Sc4AlInN6 (Pmmm)

Sc4AlInN6 was derived from Sc2InN3 (Immm; itself made from ScN by substitution) by making a 1 + 1 superlattice of In and Al (100) planes ({110} on the underlying cubic axes).

We optimised the atoms and lattice with plane-wave PBE in VASP, keeping the symmetry. For comparison we relaxed it with the machine-learned potential PET-OMAD-S.

Computing times, on virtual CPUs of a shared server
Method | k-points | One run
PBE (VASP) | 9×6×3 | 4.5 min on 1 CPU
TPSS (VASP) | 9×6×3 | 4 min on 4 CPUs
PET-OMAD-S | n/a | under 1 s on 1 CPU
One run is the wall time to compute the 12-atom cell from scratch, at fixed geometry with those k-points, plus any analysis of its bands, orbitals and charges, which differs between methods.

The crystal is orthorhombic (Pmmm). Its primitive cell in JSON:
{"lattice_angstrom": [[0.0, 0.0, -3.1702], [0.0, -4.5274, 0.0], [-9.4862, 0.0, 0.0]], "species": ["N", "N", "N", "N", "N", "N", "Sc", "Sc", "Sc", "Sc", "Al", "In"], "fractional": [[0.0, 0.5, 0.6781], [0.5, 0.0, 0.1537], [0.0, 0.5, 0.3219], [0.5, 0.0, 0.8463], [0.0, 0.5, 0.0], [0.5, 0.0, 0.5], [0.0, 0.0, 0.6733], [0.5, 0.5, 0.1599], [0.0, 0.0, 0.3267], [0.5, 0.5, 0.8401], [0.0, 0.0, 0.0], [0.5, 0.5, 0.5]]}

Sc has 6 N at 2.19 to 2.28 Å; Al has 6 N at 2.15 to 2.26 Å; In has 6 N at 2.26 to 2.32 Å.

At 0 K, PET-OMAD-S finds it unstable, with imaginary vibration at the zone centre (down to 76i cm⁻¹).

Band gap (eV): PBE gives 0.83
Formation energy (eV/atom): PBE gives −1.333, PET-OMAD-S gives −1.513
Volume per atom (Å³): PBE gives 11.35, PET-OMAD-S gives 10.96
Bulk modulus (GPa): PET-OMAD-S gives 202
Harmonic-mean hole mass (m_e): PBE gives 0.44

In PBE the gap is direct in this ordered cell; the valence edge is mainly N p; the conduction edge is mainly Sc d.